Relaxed structures: Si2CO6

The amount of B in Si2CO6 was varied, by putting it in place of one C atom in cells of 54 and 36 atoms. In each cell the atoms and the lattice relaxed.

B substituting for C in Si2CO6 (C2), 16.7% B, spin-polarized, relaxed in PBEsol:
54
Lattice="7.6154 0 0.0769 3.8077 7.2776 0.0384 0.099 0 10.1812" pbc="T T T"
C 3.808 4.728 0.038
C 7.615 2.346 0.077
B 7.615 7.137 0.077
O 2.723 3.916 0.327
O 6.541 1.534 0.397
O 6.495 6.286 0.42
O 4.083 5.524 1.143
O 4.161 0.721 1.158
O 7.93 3.145 1.165
Si 5.577 1.298 1.705
Si 9.378 3.695 1.715
Si 5.529 6.101 1.697
O 1.415 0.197 2.46
O 5.267 2.654 2.516
O 9.076 5.052 2.532
O 6.225 0.214 2.721
O 2.408 2.617 2.659
O 6.205 5.08 2.757
Si 2.09 1.261 3.472
Si 5.913 3.71 3.545
Si 9.719 6.124 3.555
O 3.531 0.7 4.044
O 3.551 5.567 4.039
O 7.356 3.133 4.082
O 1.132 1.521 4.782
O 4.941 3.951 4.841
O 8.741 6.364 4.848
C 3.857 4.767 5.129
C 7.665 2.33 5.167
C 7.665 7.178 5.167
O 2.774 3.951 5.417
O 6.582 1.521 5.476
O 6.589 6.364 5.487
O 4.183 0.7 6.214
O 4.163 5.567 6.219
O 7.973 3.133 6.253
Si 5.625 1.261 6.786
Si 9.417 3.71 6.79
Si 5.61 6.124 6.78
O 1.489 0.214 7.537
O 5.307 2.617 7.599
O 9.125 5.08 7.578
O 2.448 2.654 7.742
O 6.299 0.197 7.799
O 6.254 5.052 7.802
Si 2.137 1.298 8.553
Si 5.952 3.695 8.62
Si 9.801 6.101 8.638
O 3.553 0.721 9.101
O 3.631 5.524 9.115
O 7.4 3.145 9.17
O 1.173 1.534 9.861
O 4.991 3.916 9.931
O 8.834 6.286 9.915

B substituting for C in Si2CO6 (C2), 25% B, spin-polarized, relaxed in PBEsol:
36
Lattice="0.047 4.8592 5.095 0.047 -4.8592 5.095 7.6454 0 0.0728" pbc="T T T"
O 4.18 0.732 1.155
Si 1.714 -1.148 1.648
Si 5.605 1.289 1.698
O 5.273 -2.234 2.489
O 1.415 0.218 2.465
O 2.363 -2.194 2.692
O 6.236 0.2 2.717
Si 5.918 -1.165 3.516
Si 2.094 1.269 3.494
O 3.538 0.696 4.048
O 7.36 -1.719 4.085
O 7.424 3.126 4.067
O 1.115 -3.338 4.772
O 4.943 -0.918 4.809
O 1.135 1.513 4.807
O 4.995 3.888 4.786
C 0.047 -2.521 5.095
C 3.87 -0.103 5.131
C 0.047 2.325 5.095
B 3.87 4.731 5.131
O 6.625 -3.338 5.491
O 2.796 -0.918 5.454
O 6.604 1.513 5.456
O 2.744 3.888 5.477
O 0.379 -1.719 6.178
O 4.202 0.696 6.215
O 0.316 3.126 6.196
Si 1.821 -1.165 6.746
Si 5.645 1.269 6.769
O 1.503 0.2 7.546
O 5.376 -2.194 7.571
O 2.467 -2.234 7.774
O 6.324 0.218 7.798
Si 6.026 -1.148 8.615
Si 2.134 1.289 8.565
O 3.56 0.732 9.108
